Al3Ga3As2Sb4 (Pm)

This crystal was modelled from Ga3AsSb2 (P3m1; itself made from GaSb by substitution) by making a 1 + 1 superlattice of Ga and Al (11-20) planes ({110} on the underlying cubic axes).

Method
PBE: plane-wave DFT (VASP), gave the structure
HSE06: hybrid DFT (VASP), at the PBE geometry
PET-OMat-S: machine-learned potential, relaxed for itself

Computing times, on virtual CPUs of a shared server
Method | k-points | One run
PBE (VASP) | 6×3×2 | 3.6 min on 1 CPU
r2SCAN (VASP) | 6×3×2 | 2.2 min on 4 CPUs
HSE06 (VASP) | 3×2×1 | 7 min on 1 CPU
PET-OMat-S | n/a | under 1 s on 1 CPU
One run is the wall time to compute the 12-atom cell from scratch, at fixed geometry with those k-points, plus any analysis of its bands, orbitals and charges, which differs between methods.

Structure
data_Al3Ga3As2Sb4
_symmetry_space_group_name_H-M 'Pm'
_symmetry_Int_Tables_number 6
_cell_length_a 7.429
_cell_length_b 4.298
_cell_length_c 10.515
_cell_angle_alpha 90
_cell_angle_beta 90.09
_cell_angle_gamma 90
loop_
_atom_site_label
_atom_site_fract_x
_atom_site_fract_y
_atom_site_fract_z
Al1 0.9999 0 0.0144
Ga1 0.5001 0.5 0.0121
Al2 0.6672 0 0.319
Ga2 0.1658 0.5 0.3205
Al3 0.3329 0 0.6654
Ga3 0.8342 0.5 0.6667
As1 0.6682 0 0.0831
As2 0.1651 0.5 0.0832
Sb1 0.3335 0 0.4101
Sb2 0.8329 0.5 0.4118
Sb3 0.0002 0 0.7577
Sb4 0.5002 0.5 0.7559

Properties
Property | Method and value
Band gap (eV) | PBE gives 0.00, HSE06 gives 0.42
Formation energy (eV/atom) | PBE gives −0.213, PET-OMat-S gives −0.202
Volume per atom (Å³) | PBE gives 27.98, PET-OMat-S gives 27.97
Bulk modulus (GPa) | PET-OMat-S gives 50

It has no band gap in PBE.

Stability
At 0 K, PET-OMat-S finds no imaginary vibration in a supercell of 24 atoms.